Computed properties of Sc2In4Te3S5 (Pm)

This crystal was modelled from ScIn2Se4 (R-3m) by replacing Se by Te, then replacing 62.5% of the Te by S in an ordered pattern.

Method
We optimised the atoms and lattice with plane-wave r2SCAN+D3(BJ) in VASP, keeping the symmetry. We then ran GAM (VASP) on the result. For comparison we relaxed it with rev-vdW-DF2 (VASP).

Computing times, on virtual CPUs of a shared Intel Xeon server
Method | k-points | One run
r2SCAN+D3(BJ) (VASP) | 7×4×2 | not given
r2SCAN+D3(BJ) (GPAW) | 7×4×2 | 5.7 min on 8 CPUs
rev-vdW-DF2 (VASP) | 7×4×2 | not given
GAM (VASP) | 7×4×2 | not given
r2SCAN+rVV10 (VASP) | 7×4×2 | not given
One run is the wall time to compute the 14-atom cell from scratch, at fixed geometry with those k-points, plus any analysis of its bands, orbitals and charges, which differs between methods.

The formation energy's elemental references include the S8 molecule. GAM is a nonseparable gradient functional of the Minnesota family, made for molecules, including those with transition metals. The density of states is a broadened average over interpolated bands, and can be 20% or more from the value at the Fermi level itself. The k-mesh alone changes the proportions of a cell here by 1.6%, so axial ratios and single lattice constants are uncertain by about that much.

Properties
Property | r2SCAN+D3(BJ) | rev-vdW-DF2 | GAM
Formation energy (eV/atom) | −1.019 | −0.871 | n/a
Volume per atom (Å³) | 27.67 | 27.74 | n/a
Density of states within 0.4 eV of E_F (states/eV per atom) | 0.31 | 0.33 | 0.36

It has no band gap in r2SCAN+D3(BJ), and the states at the Fermi level are mainly Sc d and In s.

Structure
The crystal is monoclinic (Pm). Its primitive cell in extended XYZ format, in Å:
14
Lattice="-2.013 -3.4866 0 -6.0077 3.4685 0.2874 2.4886 -1.4368 -13.9886" pbc="T T T"
Sc -5.668 3.273 0.12
Sc -3.916 -0.063 -0.007
Te -3.749 2.164 -7.865
Te -0.023 0.013 -5.429
Te 0.762 -0.44 -12.343
S -1.94 -1.204 -8.91
S -3.929 -0.056 -4.813
S -3.81 2.2 -1.38
S -1.878 -1.24 -1.35
S -3.275 -0.433 -12.695
In -3.896 2.25 -3.869
In -1.948 -1.2 -3.801
In 0.203 -0.117 -9.537
In -4.104 0.045 -9.898